Relaxed structures: V2Pt9Zn

One point defect at a time was put into V2Pt9Zn: Zn vacancy; Pt vacancy (site 1 of 4); Pt vacancy (site 3 of 4). The perfect cell has 48 atoms. Its lattice was held, and the atoms relaxed.

V2Pt9Zn (P4/mmm), spin-polarized, relaxed in r2SCAN:
{"group": "P4/mmm", "cell": {"a": 3.887, "c": 11.705}, "sites": [["Pt", "1c", 0.5, 0.5, 0], ["Pt", "2e", 0, 0.5, 0.5], ["Pt", "2h", 0.5, 0.5, 0.3346], ["Pt", "4i", 0, 0.5, 0.1702], ["V", "2g", 0, 0, 0.328], ["Zn", "1a", 0, 0, 0]]}

V2Pt9Zn (P4/mmm), spin-polarized, relaxed in PBEsol:
{"group": "P4/mmm", "cell": {"a": 3.865, "c": 11.622}, "sites": [["Pt", "1c", 0.5, 0.5, 0], ["Pt", "2e", 0, 0.5, 0.5], ["Pt", "2h", 0.5, 0.5, 0.3352], ["Pt", "4i", 0, 0.5, 0.1715], ["V", "2g", 0, 0, 0.328], ["Zn", "1a", 0, 0, 0]]}

A neutral Zn vacancy in V2Pt9Zn (P4/mmm), 48-atom cell, spin-polarized, relaxed in r2SCAN:
{"group": "I4/mmm", "cell": {"a": 7.774, "c": 23.411}, "sites": [["Pt", "8h", 0.2482, 0.2482, 0], ["Pt", "16m", 0.2492, 0.2492, 0.167], ["Pt", "16n", 0, 0.2477, 0.0839], ["Pt", "16n", 0, 0.25, 0.2501], ["Pt", "16n", 0, 0.2504, 0.4153], ["V", "4e", 0, 0, 0.1627], ["V", "4e", 0, 0, 0.3362], ["V", "8g", 0, 0.5, 0.1629], ["Zn", "2b", 0, 0, 0.5], ["Zn", "4c", 0, 0.5, 0]]}

A neutral Zn vacancy in V2Pt9Zn (P4/mmm), 48-atom cell, spin-polarized, relaxed in PBEsol:
{"group": "I4/mmm", "cell": {"a": 7.731, "c": 23.245}, "sites": [["Pt", "8h", 0.2481, 0.2481, 0], ["Pt", "16m", 0.2496, 0.2496, 0.1674], ["Pt", "16n", 0, 0.2479, 0.0847], ["Pt", "16n", 0, 0.2501, 0.25], ["Pt", "16n", 0, 0.2504, 0.4147], ["V", "4e", 0, 0, 0.1623], ["V", "4e", 0, 0, 0.3363], ["V", "8g", 0, 0.5, 0.1629], ["Zn", "2b", 0, 0, 0.5], ["Zn", "4c", 0, 0.5, 0]]}

A neutral Pt vacancy (site 1 of 4) in V2Pt9Zn (P4/mmm), 48-atom cell, spin-polarized, relaxed in r2SCAN:
{"group": "I4/mmm", "cell": {"a": 7.774, "c": 23.411}, "sites": [["Pt", "2a", 0, 0, 0], ["Pt", "4c", 0, 0.5, 0], ["Pt", "4e", 0, 0, 0.1669], ["Pt", "4e", 0, 0, 0.3336], ["Pt", "8g", 0, 0.5, 0.1675], ["Pt", "16n", 0, 0.2483, 0.4159], ["Pt", "16n", 0, 0.2499, 0.2498], ["Pt", "16n", 0, 0.2508, 0.0844], ["V", "16m", 0.2496, 0.2496, 0.3367], ["Zn", "8h", 0.2411, 0.2411, 0.5]]}

A neutral Pt vacancy (site 1 of 4) in V2Pt9Zn (P4/mmm), 48-atom cell, spin-polarized, relaxed in PBEsol:
{"group": "I4/mmm", "cell": {"a": 7.731, "c": 23.245}, "sites": [["Pt", "2a", 0, 0, 0], ["Pt", "4c", 0, 0.5, 0], ["Pt", "4e", 0, 0, 0.1674], ["Pt", "4e", 0, 0, 0.3333], ["Pt", "8g", 0, 0.5, 0.168], ["Pt", "16n", 0, 0.2489, 0.415], ["Pt", "16n", 0, 0.2498, 0.2499], ["Pt", "16n", 0, 0.2506, 0.0851], ["V", "16m", 0.2495, 0.2495, 0.3367], ["Zn", "8h", 0.2407, 0.2407, 0.5]]}

A neutral Pt vacancy (site 3 of 4) in V2Pt9Zn (P4/mmm), 48-atom cell, spin-polarized, relaxed in r2SCAN:
{"group": "I4mm", "cell": {"a": 7.774, "c": 23.411}, "sites": [["Pt", "2a", 0, 0, 0.0823], ["Pt", "2a", 0, 0, 0.2515], ["Pt", "2a", 0, 0, 0.5811], ["Pt", "2a", 0, 0, 0.7503], ["Pt", "2a", 0, 0, 0.9171], ["Pt", "4b", 0, 0.5, 0.0827], ["Pt", "4b", 0, 0.5, 0.2501], ["Pt", "4b", 0, 0.5, 0.4172], ["Pt", "8d", 0, 0.2436, 0.3385], ["Pt", "8d", 0, 0.2455, 0.4969], ["Pt", "8d", 0, 0.2494, 0.6649], ["Pt", "8d", 0, 0.2499, 0.1646], ["Pt", "8d", 0, 0.2515, 0.0002], ["Pt", "8d", 0, 0.2518, 0.8347], ["V", "8c", 0.2467, 0.2467, 0.4142], ["V", "8c", 0.2499, 0.2499, 0.5856], ["Zn", "8c", 0.2491, 0.2491, 0.2505]]}

A neutral Pt vacancy (site 3 of 4) in V2Pt9Zn (P4/mmm), 48-atom cell, spin-polarized, relaxed in PBEsol:
{"group": "I4mm", "cell": {"a": 7.731, "c": 23.245}, "sites": [["Pt", "2a", 0, 0, 0.082], ["Pt", "2a", 0, 0, 0.2516], ["Pt", "2a", 0, 0, 0.5805], ["Pt", "2a", 0, 0, 0.7503], ["Pt", "2a", 0, 0, 0.9178], ["Pt", "4b", 0, 0.5, 0.0822], ["Pt", "4b", 0, 0.5, 0.2502], ["Pt", "4b", 0, 0.5, 0.4175], ["Pt", "8d", 0, 0.2437, 0.3395], ["Pt", "8d", 0, 0.2455, 0.4963], ["Pt", "8d", 0, 0.2495, 0.6641], ["Pt", "8d", 0, 0.25, 0.1639], ["Pt", "8d", 0, 0.2513, 0.0001], ["Pt", "8d", 0, 0.2514, 0.8354], ["V", "8c", 0.2459, 0.2459, 0.4145], ["V", "8c", 0.2499, 0.2499, 0.5857], ["Zn", "8c", 0.2492, 0.2492, 0.2506]]}
